Computed properties of SrCaIrAuIn4 (P1)

SrCaIrAuIn4 was built from Sr2IrAuIn4 (Amm2) by replacing 50% of the Sr by Ca in an ordered pattern.

r2SCAN: meta-GGA DFT (our DFT code), gave the structure
HSE06: hybrid DFT (our DFT code), relaxed for itself
PBEsol: plane-wave DFT (our DFT code), relaxed for itself

Computing times, on virtual CPUs of a shared AMD EPYC server
Method | k-points | One run
r2SCAN (our DFT code) | 6×6×6 | 5.9 min on 6 CPUs
r2SCAN (VASP) | 6×6×6 | not given
PBEsol (our DFT code) | 6×6×6 | 2.4 min on 4 CPUs
r2SCAN+SOC (our DFT code) | 6×6×6 | 3.2 min on 16 CPUs
HISS (our DFT code) | 6×6×6 | 3.1 min on 16 CPUs
HSE06 (our DFT code) | 6×6×6 | 3.6 min on 16 CPUs
One run is the wall time to compute the 16-atom cell from scratch, at fixed geometry with those k-points, plus any analysis of its bands, orbitals and charges, which differs between methods.

HSE06 tends to make a metal's bands too wide and its moments too large, so a GGA is often nearer to measurement. The density of states is a broadened average over interpolated bands, and can be 20% or more from the value at the Fermi level itself.

Property | Method and value
Formation energy (eV/atom) | r2SCAN gives −0.587, HSE06 gives −0.539, PBEsol gives −0.501
Volume per atom (Å³) | r2SCAN gives 23.95, HSE06 gives 24.08, PBEsol gives 23.29
Density of states within 0.4 eV of E_F (states/eV per atom) | r2SCAN gives 0.43, HSE06 gives 0.37, PBEsol gives 0.46

It has no band gap in r2SCAN. It has none in HISS or HSE06 either.

At 0 K, the machine-learned potential PET-OMat-S finds no imaginary vibration in a supercell of 64 atoms. Its r2SCAN energy of mixing from Sr2IrAuIn4 and Ca2IrAuIn4 in the Amm2 structure is +5 meV/atom.

The crystal is triclinic (P1). Its primitive cell in POSCAR format:
SrCaIrAuIn4
1.0
0.0014 2.2496 -5.4227
0.0033 -6.7234 -5.4122
-7.8796 -4.4848 0.008
Ca Sr In Ir Au
2 2 8 2 2
Direct
0.0011 0.0022 0.0003
0.055 0.687 0.4987
0.5054 0.4997 0.9998
0.5594 0.1859 0.501
0.8454 0.7394 0.8096
0.3358 0.2414 0.8096
0.5322 0.0443 0.1924
0.0308 0.5569 0.1882
0.2262 0.9421 0.7049
0.735 0.437 0.7062
0.0289 0.1379 0.2981
0.5203 0.6515 0.2912
0.5848 0.866 0.996
0.0827 0.3555 0.0043
0.4842 0.8203 0.5048
0.9847 0.3368 0.4949